La3Al4 (Immm)

This crystal was derived from La3Ga4 (Immm) by replacing Ga by Al.

How was it computed?
The geometry is from r2SCAN (500 eV cutoff) under symmetry constraints. Values from the hybrid HSE06, PBEsol and the machine-learned potential PET-MAD-S 1.6 follow a separate relaxation.

Computing times, on virtual CPUs of a shared AMD EPYC server
Method | k-points | One run
r2SCAN | 9×9×9 | 2.2 min on 1 CPU
PBEsol | 9×9×9 | 81 s on 1 CPU
r2SCAN+SOC | 9×9×9 | 2.8 min on 2 CPUs
HSE06 | 7×7×7 | 1.9 min on 6 CPUs
PET-MAD-S 1.6 | n/a | 1 s on 1 CPU
One run is the wall time to compute the 7-atom cell from scratch, at fixed geometry with those k-points, plus any analysis of its bands, orbitals and charges, which differs between methods.

HSE06 tends to make a metal's bands too wide and its moments too large, so a GGA is often nearer to measurement. The density of states is a broadened average over interpolated bands, and can be 20% or more from the value at the Fermi level itself.

Where are the atoms?
The crystal is orthorhombic, Immm (No. 71), with a = 4.393 Å, b = 4.573 Å, c = 19.648 Å. Its sites are Al 4i (0, 0, 0.4346), 4j (0, 1/2, 0.1376); La 2a (0, 0, 0), 4j (1/2, 0, 0.1848).

What does the calculation predict?
Property | r2SCAN | HSE06 | PBEsol | PET-MAD-S 1.6
Formation energy (eV/atom) | −0.456 | −0.500 | −0.356 | −0.479
Volume per atom (Å³) | 28.19 | 28.13 | 26.75 | 27.03
Bulk modulus (GPa) | 50 | 52 | 47 | 45
Density of states within 0.4 eV of E_F (states/eV per atom) | 0.86 | 0.70 | 1.07 | n/a
Shear modulus (GPa) | 28 | 32 | 15 | 21
Debye temperature from elasticity (K) | 273 | 294 | 199 | 236

It has no band gap in r2SCAN, and the states at the Fermi level are mainly La d. It has none in HSE06 either.

What is known of its stability?
At 0 K, PBEsol finds no imaginary vibration at the zone centre.